Crystal record: NbW3Se6Te2 (P-6m2)

NbW3Se6Te2 was modelled from TaMo3Se6Te2 (P-6m2; itself made from MoSe2 by substitution) by replacing Mo by W, then replacing Ta by Nb.

Method
The geometry is from r2SCAN+D3(BJ) (VASP, 500 eV cutoff) under symmetry constraints. Single-point runs followed with the hybrid HSE06+D3(BJ) (VASP). Values from rev-vdW-DF2 (VASP) follow a separate relaxation.

Computing times, on virtual CPUs of a shared Intel Xeon server
Method | k-points | One run
r2SCAN+D3(BJ) (VASP) | 12×12×1 | not given
r2SCAN+D3(BJ) (GPAW) | 12×12×1 | 9.9 min on 8 CPUs
rev-vdW-DF2 (VASP) | 12×12×1 | not given
r2SCAN (GPAW) | 12×12×1 | 4.8 min on 4 CPUs
mBEEF (VASP) | 12×12×1 | not given
HSE06+D3(BJ) (VASP) | 12×12×1 | not given
PBEsol+DMFT (w2dynamics) | 12×12×2 | not given
One run is the wall time to compute the 12-atom cell from scratch, at fixed geometry with those k-points, plus any analysis of its bands, orbitals and charges, which differs between methods. HSE06+D3(BJ) (VASP) takes its exact exchange from every second k-point along each axis. DMFT's k-points and times are for primitive cells, which can have fewer atoms, and one run covers its bands and all the iterations of its loop.

HSE06+D3(BJ) tends to make a metal's bands too wide and its moments too large, so a GGA is often nearer to measurement. The density of states is a broadened average over interpolated bands, and can be 20% or more from the value at the Fermi level itself. A review of the runs doubts the density of states, as the average over energy may be far from the value at the Fermi level itself, and can even change the other way.

Structure
The crystal is hexagonal, P-6m2 (No. 187), with a = 3.354 Å, c = 27.000 Å. Its sites are Se 2i (2/3, 1/3, 0.3205), 2i (2/3, 1/3, 0.1985), 2g (0, 0, 0.4390); W 2g (0, 0, 0.2595), 1f (2/3, 1/3, 1/2); Te 2g (0, 0, 0.0738); Nb 1e (2/3, 1/3, 0).

Properties
Method | Formation energy (eV/atom) | Volume per atom (Å³) | Density of states within 0.4 eV of E_F (states/eV per atom)
r2SCAN+D3(BJ) | −0.538 | 21.92 | 0.25
HSE06+D3(BJ) | n/a | n/a | 0.21
rev-vdW-DF2 | −0.481 | 21.95 | 0.26

It has no band gap in r2SCAN+D3(BJ), and the states at the Fermi level are mainly Nb d and Te p. It has none in HSE06+D3(BJ) either. Dynamical mean-field theory (PBEsol+DMFT in w2dynamics; U = 3 eV and J = 0.48 eV on Nb d; a static U of 3 eV on Se p and 2 eV on Te p) describes the paramagnet at 600 K. Such results depend on U and J, and some true Mott insulators stay metals. The paramagnet is a Fermi liquid. It has a mass enhancement of 1.1 and no large unscreened d moment.